Relaxed structures: SrCa8Mg4

In SrCa8Mg4, one Ca atom in 16 (14-fold site) was replaced by Hf or Ta. All runs used one cell of 26 atoms, in which the atoms and the lattice relaxed.

SrCa8Mg4 (C2/m), relaxed in r2SCAN:
{"group": "C2/m", "cell": {"a": 13.777, "b": 12.02, "c": 6.743, "beta": 119.2}, "sites": [["Ca", "4g", 0, 0.3452, 0], ["Ca", "4h", 0, 0.2148, 0.5], ["Ca", "4i", 0.1547, 0.5, 0.6551], ["Ca", "4i", 0.2152, 0, 0.7151], ["Mg", "4e", 0.25, 0.25, 0], ["Mg", "4f", 0.25, 0.25, 0.5], ["Sr", "2a", 0, 0, 0]]}

SrCa8Mg4 (C2/m), relaxed in PBEsol:
{"group": "C2/m", "cell": {"a": 13.591, "b": 11.863, "c": 6.625, "beta": 119.15}, "sites": [["Ca", "4g", 0, 0.3466, 0], ["Ca", "4h", 0, 0.2148, 0.5], ["Ca", "4i", 0.1533, 0.5, 0.6531], ["Ca", "4i", 0.2151, 0, 0.7153], ["Mg", "4e", 0.25, 0.25, 0], ["Mg", "4f", 0.25, 0.25, 0.5], ["Sr", "2a", 0, 0, 0]]}

Hf substituting for Ca (14-fold site) in SrCa8Mg4 (C2/m), 1 in 16, relaxed in r2SCAN:
26
Lattice="-5.9503 5.9244 3.3438 5.9503 5.9244 3.3438 5.9503 5.926 -10.0346" pbc="T T T"
Mg 2.967 9.099 -8.225
Ca 3.426 5.988 -6.71
Ca 5.933 8.628 -6.684
Mg 2.959 9.087 -5.13
Mg 8.927 8.894 -5.016
Ca 5.904 10.048 -3.399
Ca 2.564 11.869 -3.415
Ca 5.89 13.642 -3.407
Ca 1.876 5.925 -3.345
Ca -0.005 9.281 -3.341
Mg 2.954 8.875 -1.669
Mg 8.904 8.899 -1.678
Ca 3.426 5.862 0.019
Ca 5.945 8.494 -0.006
Sr 0.049 11.85 -0.002
Ca 4.104 11.85 -0.002
Ca -0.06 4.133 0.06
Ca -0.046 7.727 0.052
Mg 2.977 8.881 1.669
Mg -2.991 8.687 1.783
Sr -5.684 5.924 3.344
Hf -1.834 5.924 3.344
Ca 1.755 5.924 3.344
Ca -0.017 9.147 3.337
Ca 2.564 11.831 3.412
Mg -2.983 8.676 4.878

Hf substituting for Ca (14-fold site) in SrCa8Mg4 (C2/m), 1 in 16, relaxed in PBEsol:
26
Lattice="-5.8747 5.8525 3.2812 5.8747 5.8525 3.2812 5.8747 5.8574 -9.8526" pbc="T T T"
Mg 2.925 8.979 -8.089
Ca 3.374 5.913 -6.597
Ca 5.855 8.511 -6.567
Mg 2.924 8.954 -5.024
Mg 8.812 8.79 -4.937
Ca 2.547 11.72 -3.364
Ca 5.819 13.461 -3.352
Ca 1.829 5.855 -3.286
Ca -0.004 9.173 -3.285
Ca 5.832 9.939 -3.341
Mg 2.919 8.765 -1.645
Mg 8.793 8.797 -1.645
Ca 3.374 5.797 0.025
Ca 5.871 8.39 -0.005
Sr 0.038 11.707 -0.004
Ca 4.065 11.707 -0.004
Ca -0.055 4.102 0.062
Ca -0.043 7.623 0.051
Mg 2.937 8.773 1.647
Mg -2.951 8.608 1.734
Sr -5.591 5.852 3.281
Hf -1.792 5.852 3.281
Ca 1.69 5.852 3.281
Ca -0.02 9.051 3.277
Ca 2.547 11.694 3.355
Mg -2.95 8.583 4.799

Ta substituting for Ca (14-fold site) in SrCa8Mg4 (C2/m), 1 in 16, relaxed in r2SCAN:
26
Lattice="-5.9323 5.9093 3.3479 5.9323 5.9093 3.3479 5.9323 5.8634 -9.9605" pbc="T T T"
Mg 2.933 9.145 -8.073
Ca 3.414 5.969 -6.704
Ca 5.898 8.62 -6.617
Mg 2.968 9.086 -5.077
Mg 8.892 8.846 -4.976
Ca 5.884 10.004 -3.358
Ca 2.588 11.799 -3.375
Ca 1.897 5.886 -3.306
Ca -0.007 9.227 -3.288
Ca 5.858 13.569 -3.342
Mg 2.938 8.82 -1.619
Mg 8.87 8.862 -1.646
Ca 5.925 8.455 0.023
Sr 0.058 11.796 0.042
Ca 4.103 11.796 0.042
Ca -0.075 4.113 0.077
Ca 3.414 5.804 0.092
Ca -0.048 7.678 0.093
Mg 2.96 8.836 1.711
Mg -2.964 8.596 1.812
Sr -5.499 5.909 3.348
Ta -1.846 5.909 3.348
Ca 1.606 5.909 3.348
Ca -0.035 9.062 3.352
Ca 2.588 11.792 3.458
Mg -2.999 8.537 4.808

Ta substituting for Ca (14-fold site) in SrCa8Mg4 (C2/m), 1 in 16, relaxed in PBEsol:
26
Lattice="-5.8589 5.8341 3.2753 5.8589 5.8341 3.2753 5.8589 5.8102 -9.7822" pbc="T T T"
Mg 2.895 9.019 -7.964
Ca 3.364 5.895 -6.597
Ca 5.818 8.502 -6.509
Mg 2.93 8.952 -4.987
Mg 8.781 8.747 -4.914
Ca 1.851 5.822 -3.253
Ca 5.813 9.895 -3.309
Ca 2.58 11.656 -3.347
Ca 5.793 13.388 -3.31
Ca -0.002 9.129 -3.248
Mg 2.905 8.718 -1.604
Mg 8.764 8.76 -1.628
Ca 5.857 8.349 0.016
Sr 0.052 11.656 0.022
Ca 4.067 11.656 0.022
Ca -0.066 4.091 0.078
Ca 3.364 5.749 0.09
Ca -0.045 7.584 0.078
Mg 2.922 8.731 1.682
Mg -2.929 8.527 1.756
Sr -5.415 5.834 3.275
Ta -1.813 5.834 3.275
Ca 1.528 5.834 3.275
Ca -0.041 8.977 3.278
Ca 2.58 11.657 3.391
Mg -2.964 8.46 4.732
